RbSrMg4 (F-43m)

RbSrMg4 was derived from BaSrMg4 (F-43m) by replacing Ba by Rb.

Structure relaxed by r2SCAN in our DFT code. Relaxed separately: PBEsol (our DFT code).

Computing times, on virtual CPUs of a shared AMD EPYC server
Method | k-points | One run
r2SCAN (our DFT code) | 7×7×7 | 35 s on 1 CPU
PBEsol (our DFT code) | 7×7×7 | 21 s on 1 CPU
SCAN (GPAW) | 7×7×7 | not given
mBEEF (VASP) | 7×7×7 | not given
HSE06 (our DFT code) | 6×6×6 | 52 s on 4 CPUs
One run is the wall time to compute the 6-atom cell from scratch, at fixed geometry with those k-points, plus any analysis of its bands, orbitals and charges, which differs between methods.

The plasma energy is the unscreened one, from the bands' slopes on the Fermi surface, which was sampled on a fine grid of its own, and not on the k-mesh. It is not the plasmon's energy, which is shifted by transitions between bands. Among metals that have been measured, Drude fits to optical data mostly come within 10% of such values for simple and noble metals. They are up to about 40% lower for transition metals and their compounds, and lower still for strongly correlated ones. The resistivity is only the part that phonons cause in a perfect, ordered crystal, by the Boltzmann equation with harmonic phonons and no thermal expansion. In tests, half of 74 compounds measured 1.1 to 2 times r2SCAN's value, or 1.2 to 2.1 times PBEsol's, in part from their defects. A quarter measured more, carbides often several times as much, and a few about a third less than was computed.

The crystal is cubic (F-43m). Its primitive cell in JSON:
{"lattice_angstrom": [[0.0, 4.6628, 4.6628], [4.6628, 0.0, 4.6628], [4.6628, 4.6628, 0.0]], "species": ["Mg", "Mg", "Mg", "Mg", "Sr", "Rb"], "fractional": [[0.3763, 0.8712, 0.3763], [0.3763, 0.3763, 0.8712], [0.3763, 0.3763, 0.3763], [0.8712, 0.3763, 0.3763], [0.75, 0.75, 0.75], [0.0, 0.0, 0.0]]}

Formation energy (eV/atom): r2SCAN gives 0.085, PBEsol gives 0.066
Volume per atom (Å³): r2SCAN gives 33.79, PBEsol gives 32.60
Resistivity from phonons at 300 K (mean over directions), in μΩ cm: r2SCAN gives 29.9, PBEsol gives 31.3
Drude plasma energy (mean over directions), in eV: r2SCAN gives 4.15, PBEsol gives 3.87

It has no band gap in r2SCAN. It has none in HSE06 either.

At 0 K, r2SCAN finds no imaginary vibration in a supercell of 48 atoms. In r2SCAN it is unstable against its elements.